Relaxed structures: Au5Sn

In Au5Sn, one Au atom in 20 (next to 9 Au and 3 Sn) was replaced by Sb or Pb. All runs used one cell of 24 atoms, in which the atoms and the lattice relaxed.

Sb substituting for Au (next to 9 Au and 3 Sn) in Au5Sn (R32), 1 in 20, relaxed in PBEsol:
{"group": "R3", "cell": {"a": 10.486, "c": 13.916}, "sites": [["Au", "3a", 0, 0, 0.1655], ["Au", "9b", 0.0027, 0.1596, 0.3371], ["Au", "9b", 0.0031, 0.1989, 0.6699], ["Au", "9b", 0.0162, 0.676, 0.3346], ["Au", "9b", 0.0278, 0.1718, 0.9923], ["Au", "9b", 0.1648, 0.8298, 0.5061], ["Au", "9b", 0.1668, 0.3376, 0.1628], ["Sb", "3a", 0, 0, 0.8119], ["Sn", "3a", 0, 0, 0.5163], ["Sn", "9b", 0.1755, 0.8176, 0.8326]]}

Sb substituting for Au (next to 9 Au and 3 Sn) in Au5Sn (R32), 1 in 20, relaxed in r2SCAN (doubtful: it relaxed to a cell whose proportions differ from the given one's by over 8%):
{"group": "R3", "cell": {"a": 10.968, "c": 13.317}, "sites": [["Au", "3a", 0, 0, 0.1582], ["Au", "9b", 0.0063, 0.689, 0.3353], ["Au", "9b", 0.0138, 0.4955, 0.8302], ["Au", "9b", 0.0271, 0.5227, 0.1833], ["Au", "9b", 0.029, 0.1741, 0.9774], ["Au", "9b", 0.1353, 0.4507, 0.3472], ["Au", "9b", 0.1529, 0.0017, 0.3408], ["Sb", "3a", 0, 0, 0.8068], ["Sn", "3a", 0, 0, 0.529], ["Sn", "9b", 0.1728, 0.8074, 0.8212]]}

Sb substituting for Au (next to 9 Au and 3 Sn) in Au5Sn (R32), 1 in 20, relaxed in HSE06:
{"group": "R3", "cell": {"a": 10.527, "c": 14.117}, "sites": [["Au", "3a", 0, 0, 0.1665], ["Au", "9b", 0.0005, 0.6728, 0.668], ["Au", "9b", 0.0098, 0.1709, 0.9971], ["Au", "9b", 0.0101, 0.1685, 0.3345], ["Au", "9b", 0.1581, 0.4893, 0.334], ["Au", "9b", 0.1652, 0.8315, 0.5034], ["Au", "9b", 0.1672, 0.3393, 0.1628], ["Sb", "3a", 0, 0, 0.8251], ["Sn", "3a", 0, 0, 0.503], ["Sn", "9b", 0.1742, 0.8184, 0.8355]]}

Sb substituting for Au (next to 9 Au and 3 Sn) in Au5Sn (R32), 1 in 20, relaxed in HISS:
{"group": "R3", "cell": {"a": 10.482, "c": 14.105}, "sites": [["Au", "3a", 0, 0, 0.1661], ["Au", "9b", 0.0005, 0.5024, 0.1692], ["Au", "9b", 0.0006, 0.6713, 0.6678], ["Au", "9b", 0.0078, 0.1716, 0.9972], ["Au", "9b", 0.0084, 0.1684, 0.3343], ["Au", "9b", 0.1615, 0.4935, 0.3341], ["Au", "9b", 0.1662, 0.3389, 0.1639], ["Sb", "3a", 0, 0, 0.8284], ["Sn", "3a", 0, 0, 0.5013], ["Sn", "9b", 0.1735, 0.818, 0.8349]]}

Pb substituting for Au (next to 9 Au and 3 Sn) in Au5Sn (R32), 1 in 20, relaxed in PBEsol:
{"group": "R3", "cell": {"a": 10.483, "c": 14.066}, "sites": [["Au", "3a", 0, 0, 0.1642], ["Au", "9b", 0.0002, 0.5035, 0.8292], ["Au", "9b", 0.0027, 0.2145, 0.6662], ["Au", "9b", 0.0028, 0.5021, 0.17], ["Au", "9b", 0.0245, 0.6766, 0.3346], ["Au", "9b", 0.0412, 0.1735, 0.989], ["Au", "9b", 0.1605, 0.0119, 0.338], ["Pb", "3a", 0, 0, 0.8021], ["Sn", "3a", 0, 0, 0.5233], ["Sn", "9b", 0.179, 0.3581, 0.8304]]}

Pb substituting for Au (next to 9 Au and 3 Sn) in Au5Sn (R32), 1 in 20, relaxed in r2SCAN:
{"group": "R3", "cell": {"a": 10.688, "c": 14.218}, "sites": [["Au", "3a", 0, 0, 0.1533], ["Au", "9b", 0.0162, 0.4697, 0.8332], ["Au", "9b", 0.0227, 0.5154, 0.1761], ["Au", "9b", 0.0264, 0.2608, 0.6866], ["Au", "9b", 0.0642, 0.7013, 0.3319], ["Au", "9b", 0.0788, 0.1767, 0.9783], ["Au", "9b", 0.1684, 0.034, 0.3342], ["Pb", "3a", 0, 0, 0.7858], ["Sn", "3a", 0, 0, 0.5068], ["Sn", "9b", 0.1356, 0.7709, 0.8318]]}

Pb substituting for Au (next to 9 Au and 3 Sn) in Au5Sn (R32), 1 in 20, relaxed in HSE06:
{"group": "R3", "cell": {"a": 10.584, "c": 14.183}, "sites": [["Au", "3a", 0, 0, 0.1646], ["Au", "9b", 0.001, 0.4999, 0.832], ["Au", "9b", 0.0037, 0.2116, 0.6704], ["Au", "9b", 0.0074, 0.5054, 0.1719], ["Au", "9b", 0.0223, 0.6767, 0.3367], ["Au", "9b", 0.0377, 0.1736, 0.9905], ["Au", "9b", 0.1599, 0.0085, 0.3388], ["Pb", "3a", 0, 0, 0.8073], ["Sn", "3a", 0, 0, 0.5215], ["Sn", "9b", 0.1758, 0.8171, 0.8331]]}

Pb substituting for Au (next to 9 Au and 3 Sn) in Au5Sn (R32), 1 in 20, relaxed in HISS:
{"group": "R3", "cell": {"a": 10.455, "c": 14.273}, "sites": [["Au", "3a", 0, 0, 0.1666], ["Au", "9b", 0.0033, 0.5016, 0.1686], ["Au", "9b", 0.0034, 0.6595, 0.3355], ["Au", "9b", 0.0072, 0.1728, 0.9997], ["Au", "9b", 0.0109, 0.168, 0.3353], ["Au", "9b", 0.1618, 0.4881, 0.3313], ["Au", "9b", 0.1661, 0.8294, 0.1631], ["Pb", "3a", 0, 0, 0.8278], ["Sn", "3a", 0, 0, 0.5035], ["Sn", "9b", 0.1766, 0.3545, 0.8382]]}
